Crystal record: La3Hg2Sn4 (C2/m)

This crystal was built from La3Au2Si4 (C2/m) by replacing Si by Sn, then replacing Au by Hg.

Method
We optimised the atoms and lattice with plane-wave r2SCAN in our DFT code, keeping the symmetry. For comparison we relaxed it with PBEsol (our DFT code), the hybrid HSEsol+SOC (our DFT code) and the machine-learned potential PET-OMAD-S.

Computing times, on virtual CPUs of a shared AMD EPYC server
Method | k-points | One run
r2SCAN (our DFT code) | 8×8×4 | 2.5 min on 1 CPU
PBEsol (our DFT code) | 8×8×4 | 90 s on 1 CPU
r2SCAN+rVV10 (our DFT code) | 8×8×4 | 48 s on 2 CPUs
HSE06 (our DFT code) | 8×8×4 | 2.8 min on 12 CPUs
HSEsol+SOC (our DFT code) | 8×8×4 | 6.7 min on 16 CPUs
PET-OMAD-S | n/a | under 1 s on 1 CPU
One run is the wall time to compute the 9-atom cell from scratch, at fixed geometry with those k-points, plus any analysis of its bands, orbitals and charges, which differs between methods.

HSEsol+SOC tends to make a metal's bands too wide and its moments too large, so a GGA is often nearer to measurement. HSEsol is HSE06's screened hybrid on PBEsol in place of PBE. The density of states is a broadened average over interpolated bands, and can be 20% or more from the value at the Fermi level itself.

Structure
Monoclinic, C2/m (No. 12), with a = 12.381 Å, b = 4.678 Å, c = 9.379 Å, β = 100.9°
Sn 4i (0.0853, 0, 0.415), 4i (0.7486, 0, 0.091)
La 2a (0, 0, 0), 4i (0.3375, 0, 0.336)
Hg 4i (0.5639, 0, 0.234)

Properties
Property | r2SCAN | PBEsol | HSEsol+SOC | PET-OMAD-S
Formation energy (eV/atom) | −0.725 | −0.691 | n/a | −0.665
Volume per atom (Å³) | 29.63 | 28.20 | 28.13 | 28.49
Bulk modulus (GPa) | 57 | 58 | n/a | 54
Density of states at E_F (states/eV per atom) | 0.35 | 0.39 | 0.32 | n/a
Shear modulus (GPa) | 31 | 29 | n/a | 24
Debye temperature from elasticity (K) | 211 | 202 | n/a | 185
Highest phonon at Γ (cm⁻¹) | n/a | 163 | n/a | 161

It has no band gap in r2SCAN, and the states at the Fermi level are mainly La d and Sn p. It has none in HSE06 or HSEsol+SOC either. r2SCAN-L in the program VASP has no result, as it failed a test of convergence.

Stability
At 0 K, PBEsol finds no imaginary vibration at the zone centre.